Monoclinic SrMg5Se2S4 from first principles

This crystal was modelled from SrCa5Se6 (C2/m) by replacing Ca by Mg, then replacing 66.7% of the Se by S in an ordered pattern.

Structure relaxed by HSE06 in the program VASP. Relaxed separately: r2SCAN (VASP) and the machine-learned potential PET-OMAD-S.

Computing times, on virtual CPUs of a shared AMD EPYC server
Method | k-points | One run
HSE06 (VASP) | 3×3×3 | not given
r2SCAN (VASP) | 4×4×4 | not given
SCAN+rVV10 (VASP) | 4×4×4 | not given
GLLB-SC (GPAW) | 4×4×4 | 2.8 min on 2 CPUs
ωB97X (VASP) | 3×3×2 | not given
PET-OMAD-S | n/a | under 1 s on 1 CPU
One run is the wall time to compute the 12-atom cell from scratch, at fixed geometry with those k-points, plus any analysis of its bands, orbitals and charges, which differs between methods. Semilocal runs correct the energies, forces and stresses of HSE06 (VASP) for a coarse k-mesh, and a single run's time leaves them out.

The formation energy's elemental references include the S8 molecule. The HSE06 k-mesh is coarse, which can put its gap about 0.05 eV off.

The crystal is monoclinic (C2). Its primitive cell in extended XYZ format, in Å:
12
Lattice="3.3257 -5.7784 0.007 3.3257 5.7784 0.007 -2.2054 0 6.2616" pbc="T T T"
Mg 2.223 0.132 3.138
Mg 3.326 -1.935 0.007
Mg 3.326 1.879 0.007
Mg 2.223 -3.963 3.138
Mg 2.223 3.84 3.138
S 0.141 -0.002 4.586
S 4.305 -0.002 1.689
S 1.209 2.054 1.627
S 3.237 2.054 4.649
Se 3.243 -2.061 4.651
Se 1.203 -2.061 1.625
Sr 3.326 -5.713 0.007

Property | HSE06 | r2SCAN | PET-OMAD-S
Band gap (eV) | 3.57 | 3.26 | n/a
Formation energy (eV/atom) | −1.579 | −1.680 | −1.496
Volume per atom (Å³) | 20.07 | 20.16 | 19.81
Bulk modulus (GPa) | n/a | n/a | 65
Harmonic-mean electron mass (m_e) | 0.413 | 0.440 | n/a

In HSE06 the valence edge is mainly Se p and S p. ωB97X typically makes a semiconductor's gap 4.2 eV too wide. The hybrid ωB97X in the program VASP disagrees on the band gap, giving 8.39 eV. GLLB-SC in the program GPAW disagrees on the band gap, giving 5.02 eV.

At 0 K, PET-OMAD-S finds no imaginary vibration at the zone centre. Its HSE06 energy of mixing from SrMg5Se6 and SrMg5S6 in the C2/m structure is +11 meV/atom.